Ba4SiGeTe8 (Pm)

This crystal was derived from Ba2SiTe4 (P21/m) by replacing 50% of the Si by Ge in an ordered pattern.

We optimised the atoms and lattice with plane-wave r2SCAN in our DFT code, keeping the symmetry. For comparison we relaxed it with the hybrid HSE06 (our DFT code), PBEsol (our DFT code) and the machine-learned potential PET-OMat-S.

Computing times, on virtual CPUs of a shared AMD EPYC server
Method | k-points | One run
r2SCAN (our DFT code) | 4×4×3 | 2.1 min on 2 CPUs
PBEsol (our DFT code) | 4×4×3 | 2.7 min on 1 CPU
mBJ (VASP) | 4×4×3 | not given
HSE06 (our DFT code) | 2×2×2 | 98 s on 2 CPUs
M06 (VASP) | 2×2×2 | not given
PET-OMat-S | n/a | under 1 s on 1 CPU
One run is the wall time to compute the 14-atom cell from scratch, at fixed geometry with those k-points, plus any analysis of its bands, orbitals and charges, which differs between methods. Semilocal runs correct the energies, forces and stresses of HSE06 (our DFT code) for a coarse k-mesh, and a single run's time leaves them out.

Spin-orbit coupling is left out of the properties listed below, though the crystal holds Te. The HSE06 k-mesh is coarse, which can put its gap about 0.05 eV off.

The crystal is monoclinic (Pm). Its primitive cell in POSCAR format:
Ba4SiGeTe8
1.0
7.6839 0 0.0408
0 7.6911 0
-3.0872 0 9.122
Ge Si Te Ba
1 1 8 4
Direct
0.7841 0.25 0.2025
0.2146 0.75 0.7967
0.5924 0.25 0.3813
0.4024 0.75 0.6239
0.6148 0.25 0.9242
0.3832 0.75 0.0673
0.0055 0.51 0.2647
0.9997 0.4959 0.7373
0.9997 0.0041 0.7373
0.0055 0.99 0.2647
0.2279 0.25 0.0544
0.774 0.75 0.9454
0.2652 0.25 0.5691
0.7311 0.75 0.4312

Ba has 6 Te at 3.49 to 3.68 Å; Si has 4 Te at 2.51 to 2.52 Å; Ge has 4 Te at 2.57 to 2.60 Å.

Method | Band gap (eV) | Formation energy (eV/atom) | Volume per atom (Å³) | Harmonic-mean hole mass (m_e)
r2SCAN | 1.00 | −1.265 | 38.58 | 0.38
HSE06 | 1.40 | −1.227 | 38.40 | n/a
PBEsol | 0.49 | −1.045 | 36.16 | 0.24
PET-OMat-S | n/a | −1.052 | 39.29 | n/a

In r2SCAN the valence edge is mainly Te p; the conduction edge is mainly Te p and Ge s. M06 typically makes a semiconductor's gap 0.5 eV too wide. The hybrid M06 in the program VASP disagrees on the band gap, giving 2.08 eV.

At 0 K, r2SCAN finds a vibration that is very soft or unstable.